Sc2Pd4ZnIn (R-3m)

The starting structure is a calculated one from the Alexandria database (agm004802613).

The geometry is from r2SCAN (VASP, 450 eV cutoff) under symmetry constraints. Values from PBEsol (VASP) and the machine-learned potential PET-OMAD-S follow a separate relaxation.

Computing times, on virtual CPUs of a shared Intel Xeon server
Method | k-points | One run
r2SCAN (VASP) | 9×9×9 | 4.6 min on 6 CPUs
PBEsol (VASP) | 9×9×9 | 4 min on 1 CPU
OFR2 (VASP) | 9×9×9 | 5 min on 2 CPUs
PET-OMAD-S | n/a | under 1 s on 1 CPU
One run is the wall time to compute the 8-atom cell from scratch, at fixed geometry with those k-points, plus any analysis of its bands, orbitals and charges, which differs between methods.

The density of states is a broadened average over interpolated bands, and can be 20% or more from the value at the Fermi level itself. The k-mesh alone can make changes of about 3% in the density of states, so its trend here is hardly resolved.

Trigonal, R-3m (No. 166, hexagonal axes), with a = 4.548 Å, c = 22.358 Å
Sc 6c (0, 0, 0.2517)
Zn 3a (0, 0, 0)
Pd 6c (0, 0, 0.1206), 6c (0, 0, 0.3727)
In 3b (0, 0, 1/2)

At 0 K, PET-OMAD-S finds no imaginary vibration in a supercell of 64 atoms.

Formation energy (eV/atom): r2SCAN gives −0.839, PBEsol gives −0.806, PET-OMAD-S gives −0.818
Volume per atom (Å³): r2SCAN gives 16.69, PBEsol gives 16.27, PET-OMAD-S gives 16.23
Bulk modulus (GPa): PET-OMAD-S gives 128
Density of states at E_F (states/eV per atom): r2SCAN gives 0.51, PBEsol gives 0.54

It has no band gap in r2SCAN, and the states at the Fermi level are mainly Pd d and Sc d.